Relaxed structures: Mo4SSe3Te4

Biaxial strain was applied to Mo4SSe3Te4 in the (0001) plane. Positive strain is tensile. The atoms and the rest of the lattice relaxed, so that the only stress is the imposed one.

Mo4SSe3Te4 (P3m1), -1.6% biaxial strain in the (0001) plane, relaxed in PBE+D3(BJ) (GPAW):
{"group": "P3m1", "cell": {"a": 3.308, "c": 26.424}, "sites": [["Mo", "1a", 0, 0, 0.1236], ["Mo", "1a", 0, 0, 0.6275], ["Mo", "1b", "1/3", "2/3", 0.389], ["Mo", "1b", "1/3", "2/3", 0.8576], ["S", "1a", 0, 0, 0.8015], ["Se", "1a", 0, 0, 0.4514], ["Se", "1b", "1/3", "2/3", 0.5646], ["Se", "1b", "1/3", "2/3", 0.6904], ["Te", "1a", 0, 0, 0.3171], ["Te", "1a", 0, 0, 0.9299], ["Te", "1b", "1/3", "2/3", 0.0523], ["Te", "1b", "1/3", "2/3", 0.1951]]}

Mo4SSe3Te4 (P3m1), -0.8% biaxial strain in the (0001) plane, relaxed in PBE+D3(BJ) (GPAW):
{"group": "P3m1", "cell": {"a": 3.335, "c": 26.335}, "sites": [["Mo", "1a", 0, 0, 0.1236], ["Mo", "1a", 0, 0, 0.6275], ["Mo", "1b", "1/3", "2/3", 0.389], ["Mo", "1b", "1/3", "2/3", 0.8576], ["S", "1a", 0, 0, 0.8017], ["Se", "1a", 0, 0, 0.4512], ["Se", "1b", "1/3", "2/3", 0.5647], ["Se", "1b", "1/3", "2/3", 0.6903], ["Te", "1a", 0, 0, 0.3173], ["Te", "1a", 0, 0, 0.9298], ["Te", "1b", "1/3", "2/3", 0.0525], ["Te", "1b", "1/3", "2/3", 0.1949]]}

Mo4SSe3Te4 (P3m1), +0.8% biaxial strain in the (0001) plane, relaxed in PBE+D3(BJ) (GPAW):
{"group": "P3m1", "cell": {"a": 3.389, "c": 26.158}, "sites": [["Mo", "1a", 0, 0, 0.1237], ["Mo", "1a", 0, 0, 0.6274], ["Mo", "1b", "1/3", "2/3", 0.3889], ["Mo", "1b", "1/3", "2/3", 0.8577], ["S", "1a", 0, 0, 0.8021], ["Se", "1a", 0, 0, 0.4509], ["Se", "1b", "1/3", "2/3", 0.5649], ["Se", "1b", "1/3", "2/3", 0.69], ["Te", "1a", 0, 0, 0.3176], ["Te", "1a", 0, 0, 0.9295], ["Te", "1b", "1/3", "2/3", 0.0529], ["Te", "1b", "1/3", "2/3", 0.1946]]}

Mo4SSe3Te4 (P3m1), +1.6% biaxial strain in the (0001) plane, relaxed in PBE+D3(BJ) (GPAW):
{"group": "P3m1", "cell": {"a": 3.416, "c": 26.07}, "sites": [["Mo", "1a", 0, 0, 0.1237], ["Mo", "1a", 0, 0, 0.6274], ["Mo", "1b", "1/3", "2/3", 0.3888], ["Mo", "1b", "1/3", "2/3", 0.8577], ["S", "1a", 0, 0, 0.8023], ["Se", "1a", 0, 0, 0.4506], ["Se", "1b", "1/3", "2/3", 0.565], ["Se", "1b", "1/3", "2/3", 0.6898], ["Te", "1a", 0, 0, 0.3177], ["Te", "1a", 0, 0, 0.9294], ["Te", "1b", "1/3", "2/3", 0.0531], ["Te", "1b", "1/3", "2/3", 0.1944]]}

Mo4SSe3Te4 (P3m1), +1.6% biaxial strain in the (0001) plane, other dimensions held, relaxed in PBE+D3(BJ) (GPAW):
{"group": "P3m1", "cell": {"a": 3.416, "c": 26.244}, "sites": [["Mo", "1a", 0, 0, 0.1237], ["Mo", "1a", 0, 0, 0.6273], ["Mo", "1b", "1/3", "2/3", 0.3887], ["Mo", "1b", "1/3", "2/3", 0.8579], ["S", "1a", 0, 0, 0.8028], ["Se", "1a", 0, 0, 0.4502], ["Se", "1b", "1/3", "2/3", 0.5653], ["Se", "1b", "1/3", "2/3", 0.6894], ["Te", "1a", 0, 0, 0.318], ["Te", "1a", 0, 0, 0.9291], ["Te", "1b", "1/3", "2/3", 0.0534], ["Te", "1b", "1/3", "2/3", 0.194]]}
